Relaxed structures: Sb3GaSe4Te2

One point defect at a time was put into a sheet of Sb3GaSe4Te2: Sb vacancy (site 1 of 3); Sb vacancy (site 2 of 3). The perfect cell has 20 atoms. Its lattice was held, and the atoms relaxed.

A sheet of Sb3GaSe4Te2, relaxed in r2SCAN (VASP):
20
Lattice="4.0327 7.2531 0 -8.0655 0 0 0 0 19.8248" pbc="T T F"
Se -2.016 5.942 6.512
Se 2.016 5.942 6.512
Se -4.033 2.598 6.578
Se 0 2.598 6.578
Sb -4.033 4.857 7.944
Sb 0 4.857 7.944
Sb -6.049 1.352 8.172
Sb -2.016 1.352 8.172
Se -4.033 0.246 9.926
Se 0 0.246 9.926
Se -6.049 3.39 9.999
Se -2.016 3.39 9.999
Ga -4.033 2.3 11.544
Ga 0 2.3 11.544
Sb -2.016 6.041 11.744
Sb 2.016 6.041 11.744
Te -6.049 1.268 13.185
Te -2.016 1.268 13.185
Te -4.033 4.628 13.282
Te 0 4.628 13.282

A sheet of Sb3GaSe4Te2, relaxed in PBEsol (VASP):
20
Lattice="4.0138 7.0322 0 -8.0277 0 0 0 0 19.8248" pbc="T T F"
Se -4.014 2.449 6.543
Se 0 2.449 6.543
Se -2.007 5.777 6.579
Se 2.007 5.777 6.579
Sb -6.021 1.217 8.1
Sb -2.007 1.217 8.1
Sb -4.014 4.671 8.078
Sb 0 4.671 8.078
Se -4.014 0.168 9.9
Se 0 0.168 9.9
Se -6.021 3.358 9.967
Se -2.007 3.358 9.967
Ga -4.014 2.301 11.573
Ga 0 2.301 11.573
Sb -2.007 5.864 11.687
Sb 2.007 5.864 11.687
Te -6.021 1.295 13.163
Te -2.007 1.295 13.163
Te -4.014 4.528 13.295
Te 0 4.528 13.295

A neutral Sb vacancy (site 1 of 3) in a sheet of Sb3GaSe4Te2, 20-atom cell, relaxed in r2SCAN (VASP):
19
Lattice="4.0327 7.2531 0 -8.0655 0 0 0 0 19.8248" pbc="T T F"
Se -2.016 5.968 6.641
Se 2.016 5.975 6.621
Se -4.044 2.504 6.688
Se 0.012 2.504 6.688
Sb -2.016 1.491 7.958
Sb -3.95 4.793 7.959
Sb -0.082 4.793 7.959
Se -7.991 0.084 10
Se -4.107 0.084 10
Se -2.016 3.494 9.964
Se -6.049 3.385 10.129
Sb 2.016 6.067 11.509
Ga -4.171 2.402 11.648
Ga 0.138 2.402 11.648
Sb -2.016 6.104 11.552
Te -2.016 1.327 13.022
Te -4.054 4.719 13.22
Te 0.021 4.719 13.22
Te -6.049 1.168 13.262

A neutral Sb vacancy (site 1 of 3) in a sheet of Sb3GaSe4Te2, 20-atom cell, relaxed in PBEsol (VASP):
19
Lattice="4.0138 7.0322 0 -8.0277 0 0 0 0 19.8248" pbc="T T F"
Se 2.007 5.818 6.649
Se -4.069 2.374 6.736
Se 0.055 2.374 6.736
Se -2.007 5.852 6.749
Sb -2.007 1.305 7.968
Sb -3.926 4.63 8.06
Sb -0.088 4.63 8.06
Se -4.069 0.14 9.946
Se 0.055 0.14 9.946
Se -6.021 3.355 10.044
Se -2.007 3.408 9.959
Sb 2.007 5.893 11.474
Ga -4.119 2.293 11.579
Ga 0.105 2.293 11.579
Sb -2.007 5.881 11.556
Te -2.007 1.316 13.047
Te -6.021 1.202 13.215
Te -4.049 4.566 13.193
Te 0.035 4.566 13.193

A neutral Sb vacancy (site 2 of 3) in a sheet of Sb3GaSe4Te2, 20-atom cell, relaxed in r2SCAN (VASP):
19
Lattice="4.0327 7.2531 0 -8.0655 0 0 0 0 19.8248" pbc="T T F"
Se 2.016 6.127 6.39
Se -4.018 2.295 6.55
Se -0.015 2.295 6.55
Se -2.016 5.855 6.511
Sb -2.016 1.115 7.79
Sb -3.947 4.78 8.009
Sb -0.085 4.78 8.009
Sb -6.049 1.067 8.3
Se -2.016 3.69 9.668
Se -3.961 7.061 9.887
Se -0.072 7.061 9.887
Se -6.049 3.152 10.18
Sb -2.016 6.011 11.359
Ga -4.376 2.723 12.136
Ga 0.343 2.723 12.136
Te -2.016 1.724 12.735
Te -4.664 5.08 13.289
Te 0.631 5.08 13.289
Te -6.049 1.088 13.389

A neutral Sb vacancy (site 2 of 3) in a sheet of Sb3GaSe4Te2, 20-atom cell, relaxed in PBEsol (VASP):
19
Lattice="4.0138 7.0322 0 -8.0277 0 0 0 0 19.8248" pbc="T T F"
Se -3.985 2.174 6.562
Se -0.029 2.174 6.562
Se -2.007 5.628 6.56
Se 2.007 5.741 6.57
Sb -2.007 1.074 7.953
Sb -3.95 4.573 8.116
Sb -0.063 4.573 8.116
Sb -6.021 0.979 8.219
Se -2.007 3.426 9.834
Se -3.967 6.89 9.905
Se -0.047 6.89 9.905
Se -6.021 3.157 10.028
Sb -2.007 5.875 11.437
Ga -4.275 2.685 11.924
Ga 0.261 2.685 11.924
Te -2.007 1.736 12.878
Te -4.627 5.021 13.149
Te 0.613 5.021 13.149
Te -6.021 1.161 13.272
